CsRbSiBrI5 (Imm2)

CsRbSiBrI5 was derived from Cs2SnClI5 (I4mm; itself made from Cs2SnI6 by substitution) by replacing 50% of the Cs by Rb in an ordered pattern, then replacing Cl by Br, then replacing Sn by Si.

How was it computed?
We optimised the atoms and lattice with plane-wave PBEsol in Quantum ESPRESSO, keeping the symmetry. For comparison we relaxed it with the machine-learned potential PET-OMAD-S.

Computing times, on virtual CPUs of a shared server
Method | k-points | One run
PBEsol (Quantum ESPRESSO) | 6×6×6 | 3.7 min on 16 CPUs
PET-OMAD-S | n/a | under 1 s on 1 CPU
One run is the wall time to compute the 9-atom cell from scratch, at fixed geometry with those k-points, plus any analysis of its bands, orbitals and charges, which differs between methods.

The formation energy's elemental references include the Br2 molecule and the I2 molecule.

What does the calculation predict?
Property | Method and value
Formation energy (eV/atom) | PBEsol gives −1.083, PET-OMAD-S gives −1.027
Volume per atom (Å³) | PBEsol gives 38.44, PET-OMAD-S gives 38.17

What is known of its stability?
At 0 K, PET-OMAD-S finds a vibration that is very soft or unstable.

Where are the atoms?
The crystal is orthorhombic (Imm2). Its primitive cell in extended XYZ format, in Å:
9
Lattice="-3.9433 3.9638 5.534 3.9433 -3.9638 5.534 3.9433 3.9638 -5.534" pbc="T T T"
Br 0 0 8.62
Si 0 0 11.025
I 1.887 1.889 -0.029
I 0 0 2.629
I 2.056 2.075 5.505
I -2.056 2.075 5.505
I 6 1.889 -0.029
Rb 3.943 0 2.766
Cs 0 3.964 2.747

Si has 1 Br at 2.40 and 5 I at 2.67 Å.